TaNbCN (Pmma)

TaNbCN was derived from TaNbN2 (Pmma; itself made from NbN by substitution) by making a 1 + 1 superlattice of N and C (010) planes ({11-20} on the underlying hexagonal axes).

How was it computed?
The geometry is from PBE (VASP, 520 eV cutoff) under symmetry constraints. Values from the machine-learned potential PET-OMat-S follow a separate relaxation.

Computing times, on virtual CPUs of a shared server
Method | k-points | One run
PBE (VASP) | 12×7×7 | 3.4 min on 1 CPU
LAK (VASP) | 12×7×7 | 5.2 min on 2 CPUs
PET-OMat-S | n/a | under 1 s on 1 CPU
One run is the wall time to compute the 8-atom cell from scratch, at fixed geometry with those k-points, plus any analysis of its bands, orbitals and charges, which differs between methods.

The density of states is a broadened average over interpolated bands, and can be 20% or more from the value at the Fermi level itself. The formation energy's elemental references include diamond-cubic C.

What does the calculation predict?
Method | Formation energy (eV/atom) | Volume per atom (Å³) | Bulk modulus (GPa) | Density of states within 0.4 eV of E_F (states/eV per atom)
PBE | −0.848 | 10.95 | n/a | 0.41
PET-OMat-S | −0.816 | 11.04 | 306 | n/a

It has no band gap in PBE, and the states at the Fermi level are mainly Nb d and Ta d.

What is known of its stability?
At 0 K, PET-OMat-S finds no imaginary vibration in a supercell of 32 atoms.

Where are the atoms?
Orthorhombic, Pmma (No. 51), with a = 5.462 Å, b = 3.052 Å, c = 5.258 Å
C 2a (0, 0, 0)
N 2d (0, 1/2, 1/2)
Nb 2e (1/4, 0, 0.668)
Ta 2f (1/4, 1/2, 0.167)